Relaxed structures: In2GaAlO6

Biaxial strain was applied to In2GaAlO6 in the (010) plane. Positive strain is tensile. Indices refer to the conventional cell of the ordered crystal (Cm). The atoms and the rest of the lattice relaxed, so that the only stress is the imposed one.

In2GaAlO6 (Cm), -0.5% biaxial strain in the (010) plane, relaxed in r2SCAN (VASP):
{"group": "Cm", "cell": {"a": 12.251, "b": 3.206, "c": 5.918, "beta": 96.67}, "sites": [["Al", "2a", 0.4009, 0.5, 0.1809], ["Ga", "2a", 0.3479, 0, 0.6611], ["In", "2a", 0.0686, 0, 0.8512], ["In", "2a", 0.1462, 0.5, 0.3769], ["O", "2a", 0.0064, 0.5, 0.6596], ["O", "2a", 0.1668, 0, 0.1472], ["O", "2a", 0.19, 0, 0.6202], ["O", "2a", 0.3339, 0.5, 0.429], ["O", "2a", 0.3655, 0.5, 0.879], ["O", "2a", 0.474, 0, 0.1948]]}

In2GaAlO6 (Cm), -0.5% biaxial strain in the (010) plane, relaxed in PBEsol (VASP):
{"group": "Cm", "cell": {"a": 12.207, "b": 3.211, "c": 5.922, "beta": 96.63}, "sites": [["Al", "2a", 0.0995, 0, 0.8194], ["Ga", "2a", 0.1523, 0.5, 0.3392], ["In", "2a", 0.3545, 0, 0.6227], ["In", "2a", 0.4319, 0.5, 0.1472], ["O", "2a", 0.0257, 0.5, 0.806], ["O", "2a", 0.1343, 0, 0.1222], ["O", "2a", 0.1664, 0, 0.5698], ["O", "2a", 0.3105, 0.5, 0.3797], ["O", "2a", 0.3318, 0.5, 0.8525], ["O", "2a", 0.4932, 0, 0.3414]]}

In2GaAlO6 (Cm), +0.5% biaxial strain in the (010) plane, relaxed in r2SCAN (VASP):
{"group": "Cm", "cell": {"a": 12.374, "b": 3.187, "c": 5.978, "beta": 96.67}, "sites": [["Al", "2a", 0.0984, 0, 0.8178], ["Ga", "2a", 0.1526, 0.5, 0.336], ["In", "2a", 0.3523, 0, 0.6267], ["In", "2a", 0.4302, 0.5, 0.151], ["O", "2a", 0.0251, 0.5, 0.8026], ["O", "2a", 0.136, 0, 0.1183], ["O", "2a", 0.166, 0, 0.5714], ["O", "2a", 0.3104, 0.5, 0.3826], ["O", "2a", 0.3338, 0.5, 0.8562], ["O", "2a", 0.4952, 0, 0.3375]]}

In2GaAlO6 (Cm), +0.5% biaxial strain in the (010) plane, relaxed in PBEsol (VASP):
{"group": "Cm", "cell": {"a": 12.33, "b": 3.191, "c": 5.982, "beta": 96.63}, "sites": [["Al", "2a", 0.099, 0, 0.8187], ["Ga", "2a", 0.1525, 0.5, 0.3377], ["In", "2a", 0.3535, 0, 0.6248], ["In", "2a", 0.4309, 0.5, 0.1487], ["O", "2a", 0.0251, 0.5, 0.8035], ["O", "2a", 0.135, 0, 0.1203], ["O", "2a", 0.1664, 0, 0.5705], ["O", "2a", 0.3106, 0.5, 0.3814], ["O", "2a", 0.3328, 0.5, 0.8548], ["O", "2a", 0.4943, 0, 0.3396]]}

In2GaAlO6 (Cm), +1% biaxial strain in the (010) plane, relaxed in r2SCAN (VASP):
{"group": "Cm", "cell": {"a": 12.435, "b": 3.178, "c": 6.008, "beta": 96.67}, "sites": [["Al", "2a", 0.098, 0, 0.8172], ["Ga", "2a", 0.1528, 0.5, 0.3345], ["In", "2a", 0.3514, 0, 0.6287], ["In", "2a", 0.4295, 0.5, 0.1523], ["O", "2a", 0.0246, 0.5, 0.8012], ["O", "2a", 0.1369, 0, 0.1169], ["O", "2a", 0.166, 0, 0.5715], ["O", "2a", 0.3106, 0.5, 0.3841], ["O", "2a", 0.334, 0.5, 0.858], ["O", "2a", 0.4961, 0, 0.3356]]}

In2GaAlO6 (Cm), +1% biaxial strain in the (010) plane, relaxed in PBEsol (VASP):
{"group": "Cm", "cell": {"a": 12.391, "b": 3.181, "c": 6.012, "beta": 96.63}, "sites": [["Al", "2a", 0.4013, 0.5, 0.1818], ["Ga", "2a", 0.3474, 0, 0.6633], ["In", "2a", 0.0696, 0, 0.8503], ["In", "2a", 0.1472, 0.5, 0.3738], ["O", "2a", 0.0051, 0.5, 0.6617], ["O", "2a", 0.1668, 0, 0.1438], ["O", "2a", 0.1893, 0, 0.6175], ["O", "2a", 0.3336, 0.5, 0.4293], ["O", "2a", 0.3644, 0.5, 0.8808], ["O", "2a", 0.4753, 0, 0.1977]]}

In2GaAlO6 (Cm), +1% biaxial strain in the (010) plane, other dimensions held, relaxed in r2SCAN (VASP):
{"group": "Cm", "cell": {"a": 12.435, "b": 3.197, "c": 6.008, "beta": 96.67}, "sites": [["Al", "2a", 0.0975, 0, 0.8168], ["Ga", "2a", 0.1528, 0.5, 0.3343], ["In", "2a", 0.3511, 0, 0.6292], ["In", "2a", 0.4298, 0.5, 0.1532], ["O", "2a", 0.025, 0.5, 0.8005], ["O", "2a", 0.1363, 0, 0.1169], ["O", "2a", 0.166, 0, 0.5715], ["O", "2a", 0.3105, 0.5, 0.3847], ["O", "2a", 0.335, 0.5, 0.8578], ["O", "2a", 0.496, 0, 0.3351]]}

In2GaAlO6 (Cm), +1% biaxial strain in the (010) plane, other dimensions held, relaxed in PBEsol (VASP):
{"group": "Cm", "cell": {"a": 12.391, "b": 3.2, "c": 6.012, "beta": 96.63}, "sites": [["Al", "2a", 0.0982, 0, 0.8178], ["Ga", "2a", 0.1525, 0.5, 0.3367], ["In", "2a", 0.3526, 0, 0.6266], ["In", "2a", 0.4307, 0.5, 0.1506], ["O", "2a", 0.0251, 0.5, 0.8015], ["O", "2a", 0.1349, 0, 0.1192], ["O", "2a", 0.1664, 0, 0.5708], ["O", "2a", 0.3106, 0.5, 0.383], ["O", "2a", 0.3343, 0.5, 0.8559], ["O", "2a", 0.4948, 0, 0.3379]]}
